Crystal record: Fe2Co5Pt (R3m)

The starting structure is that of Co (Fm-3m), with 1/4 of the Co replaced by Fe and 1/8 of the Co replaced by Pt in one ordered arrangement.

Method
The DFT code relaxed the cell in PBEsol, with the DFT code's soft PAW datasets, plane waves to 420 eV, Gaussian smearing of 0.1 eV. A copy was also relaxed with the machine-learned potential PET-OMat-S and r2SCAN.

Computing times, on virtual CPUs of a shared AMD EPYC server
Method | k-points | One run
PBEsol | 17×17×17 | 3.3 min on 16 CPUs
r2SCAN | 17×17×17 | 2.8 min on 16 CPUs
PET-OMat-S | n/a | under 1 s on 1 CPU
PBEsol+DMFT (w2dynamics) | 16×16×16 | not given
One run is the wall time to compute the 8-atom cell from scratch, at fixed geometry with those k-points, plus any analysis of its bands, orbitals and charges, which differs between methods. DMFT's k-points and times are for primitive cells, which can have fewer atoms, and one run covers its bands and all the iterations of its loop.

The density of states is a broadened average over interpolated bands, and can be 20% or more from the value at the Fermi level itself. Bulk Fe2Co5Pt was computed with parallel spins. At its relaxed geometry under PBEsol, the lower of two antiparallel starts ends within 15 meV per magnetic atom, so the true order is left open.

Structure
The crystal is trigonal (R3m). Its primitive cell in extended XYZ format, in Å:
8
Lattice="-2.556 0 0 1.278 -2.2136 0 1.278 0.7379 16.1712" pbc="T T T"
Fe 0 -1.476 10.101
Fe 1.278 -0.738 14.045
Co 0 -1.476 16
Co 0 -1.476 4.237
Co 0 0 6.158
Co 1.278 -0.738 8.119
Co 0 0 12.077
Pt -1.278 -0.738 2.033

Stability
At 0 K, PET-OMat-S finds no imaginary vibration at the zone centre. In PBEsol it is unstable against its elements.

Properties
Property | PBEsol | PET-OMat-S | r2SCAN
Formation energy (eV/atom) | 0.077 | 0.051 | 0.009
Bulk modulus (GPa) | n/a | 184 | n/a
Density of states within 0.4 eV of E_F (states/eV per atom) | 1.16 | n/a | 0.80